Computed properties of ScInSnSiO7 (P1)

ScInSnSiO7 was derived from Sc2GeSiO7 (Cm; itself made from Y2Si2O7 by substitution) by replacing 50% of the Sc by In in an ordered pattern, then replacing Ge by Sn.

We optimised the atoms and lattice with plane-wave PBEsol in VASP. We then ran the hybrid HSE06 (VASP) and MS2 (GPAW) on the result. For comparison we relaxed it with the machine-learned potential MACE-MPA-0.

Computing times, on virtual CPUs of a shared server
Method | k-points | One run
PBEsol (VASP) | 6×5×5 | not given
MS2 (GPAW) | 6×5×5 | 9.3 min on 8 CPUs
HSE06 (VASP) | 3×3×3 | not given
MACE-MPA-0 | n/a | under 1 s on 1 CPU
One run is the wall time to compute the 11-atom cell from scratch, at fixed geometry with those k-points, plus any analysis of its bands, orbitals and charges, which differs between methods.

In PBEsol, the valence edge lies off the points of symmetry and was only roughly located, which at times puts the hole mass 10% or more off.

The crystal is triclinic (P1). Its primitive cell in fractional coordinates:
a, b, c = 5.118, 5.488, 5.481 Å; α, β, γ = 106.76°, 97.78°, 96.07°
O 0.2217 0.0911 0.3929
O 0.8011 0.5568 0.9315
O 0.8011 0.953 0.5752
O 0.2298 0.3724 0.0601
O 0.5527 0.0074 0.0482
O 0.6722 0.4269 0.4282
O 0.2086 0.6124 0.6071
Si 0.4109 0.2228 0.2266
In 0.0002 0.7061 0.3012
Sc 0.0109 0.3096 0.6944
Sn 0.5908 0.7414 0.7346

Sc has 6 O at 2.01 to 2.37 Å; In has 6 O at 2.03 to 2.46 Å; Si has 4 O at 1.61 to 1.68 Å.

Property | Method and value
Band gap (eV) | PBEsol gives 2.83, HSE06 gives 4.59, MS2 gives 3.19
Formation energy (eV/atom) | PBEsol gives −2.403, MACE-MPA-0 gives −2.475
Volume per atom (Å³) | PBEsol gives 13.12, MACE-MPA-0 gives 13.48
Bulk modulus (GPa) | MACE-MPA-0 gives 105
Harmonic-mean electron mass (m_e) | PBEsol gives 0.404
Harmonic-mean hole mass (m_e) | PBEsol gives 2.82

In PBEsol the gap is indirect; the valence edge is mainly O p.

At 0 K, MACE-MPA-0 finds no imaginary vibration in a supercell of 44 atoms.